Relaxed structures: FeNiB2

A uniaxial stress strained FeNiB2 along [100]. Positive strain is tensile. Indices refer to the conventional cell of the ordered crystal (Pmc21). The atoms and the rest of the lattice relaxed, so that the only stress is the imposed one.

FeNiB2 (Pmc21), -0.75% uniaxial strain along [100], relaxed in PBE (VASP):
{"group": "Pmc2_1", "cell": {"a": 3.029, "b": 3.944, "c": 5.279}, "sites": [["B", "2a", 0, 0.3769, 0.5327], ["B", "2b", 0.5, 0.133, 0.4695], ["Fe", "2b", 0.5, 0.3782, 0.8225], ["Ni", "2a", 0, 0.126, 0.1753]]}

FeNiB2 (Pmc21), -1.5% uniaxial strain along [100], relaxed in PBE (VASP):
{"group": "Pmc2_1", "cell": {"a": 3.006, "b": 3.951, "c": 5.299}, "sites": [["B", "2a", 0, 0.3768, 0.5327], ["B", "2b", 0.5, 0.1333, 0.4694], ["Fe", "2b", 0.5, 0.3777, 0.8224], ["Ni", "2a", 0, 0.1263, 0.1755]]}

FeNiB2 (Pmc21), -2.25% uniaxial strain along [100], relaxed in PBE (VASP):
{"group": "Pmc2_1", "cell": {"a": 2.983, "b": 3.957, "c": 5.321}, "sites": [["B", "2a", 0, 0.3768, 0.5328], ["B", "2b", 0.5, 0.1334, 0.4693], ["Fe", "2b", 0.5, 0.377, 0.8223], ["Ni", "2a", 0, 0.1266, 0.1757]]}

FeNiB2 (Pmc21), -2.25% uniaxial strain along [100], other dimensions held, relaxed in PBE (VASP):
{"group": "Pmc2_1", "cell": {"a": 2.983, "b": 3.936, "c": 5.261}, "sites": [["B", "2a", 0, 0.3771, 0.533], ["B", "2b", 0.5, 0.1324, 0.469], ["Fe", "2b", 0.5, 0.3777, 0.8225], ["Ni", "2a", 0, 0.1263, 0.1754]]}
